CaMgTi2O6 (R3)

This crystal was modelled from ZnTiO3 (R-3) by replacing 50% of the Zn by Mg in an ordered pattern, then replacing Zn by Ca.

Structure relaxed by HSE06 in the program VASP. Also run on that structure: RPA@r2SCAN (VASP). Relaxed separately: r2SCAN (VASP) and the machine-learned potential MACE-MPA-0.

Computing times, on virtual CPUs of a shared Intel Xeon server
Method | k-points | One run
HSE06 (VASP) | 3×3×3 | 5 min on 6 CPUs
r2SCAN (VASP) | 7×7×7 | 3.6 min on 4 CPUs
RPA@r2SCAN (VASP) | n/a | 50 min on 16 CPUs
HSE06+BSE (VASP) | 6×6×6 | 15 min on 16 CPUs
MACE-MPA-0 | n/a | under 1 s on 1 CPU
One run is the wall time to compute the 10-atom cell from scratch, at fixed geometry with those k-points, plus any analysis of its bands, orbitals and charges, which differs between methods. Semilocal runs correct the energies, forces and stresses of HSE06 (VASP) for a coarse k-mesh, and a single run's time leaves them out. The time of a method with +BSE in its name includes its semilocal bands and screening, but not the run whose gap it borrows. The RPA's time for a cell covers about twenty starts of its program, on the primitive cell and several k-meshes, which count as one run.

The RPA's numerical error is about 5 meV per atom in a crystal with a clear gap and 15 in one without, or at times three times that, so it doesn't resolve smaller differences. The HSE06 k-mesh is coarse, which can put its gap about 0.05 eV off.

The crystal is trigonal (R3). Its primitive cell in extended XYZ format, in Å:
10
Lattice="2.5857 1.4929 4.768 -2.5857 1.4929 4.768 0 -2.9857 4.768" pbc="T T T"
O -0.46 1.562 5.905
O 0.759 -1.541 8.462
O 1.582 -0.383 5.905
O -1.714 0.113 8.462
O -1.123 -1.179 5.905
O 0.955 1.428 8.462
Ti 0 0 9.248
Ti 0 0 5.02
Mg 0 0 12.25
Ca 0 0 1.901

Ca has 6 O at 2.26 to 2.42 Å; Mg has 6 O at 2.07 to 2.17 Å; Ti has 6 O at 1.85 to 2.10 Å.

Property | Method and value
Band gap (eV) | HSE06 gives 5.30, r2SCAN gives 3.96
Formation energy (eV/atom) | HSE06 gives −3.204, r2SCAN gives −3.355, RPA@r2SCAN gives −3.249, MACE-MPA-0 gives −3.184
Volume per atom (Å³) | HSE06 gives 11.04, r2SCAN gives 11.10, MACE-MPA-0 gives 11.43
Bulk modulus (GPa) | MACE-MPA-0 gives 143
Harmonic-mean electron mass (m_e) | HSE06 gives 3.314

In HSE06 the gap is nearly direct. Excitons were added by the Bethe-Salpeter equation (HSE06+BSE, in VASP), on r2SCAN bands moved rigidly to the gap of HSE06. In tests, such excitons' binding energies lay 10 to 90% above those of published calculations. The ions are held still. In a polar crystal their screening weakens the real binding, at times severalfold if it is well under 1 eV. The equation's k-mesh and limited bands can put its refractive index 5% off, or 10% near the absorption edge. HSE06's gap is often 1 to 3 eV too narrow in a wide-gap crystal, and about 1 eV in a thin film, which puts the excitons too low by as much, and an index up to 15% too high. In HSE06+BSE, the lowest direct exciton's binding energy is 1.15 eV, the lowest bright exciton's energy is 4.20 eV and the mean refractive index at 589 nm is 2.16. The binding energy counts from the smallest direct gap, and that exciton is dark or weak.

At 0 K, MACE-MPA-0 finds no imaginary vibration in a supercell of 80 atoms.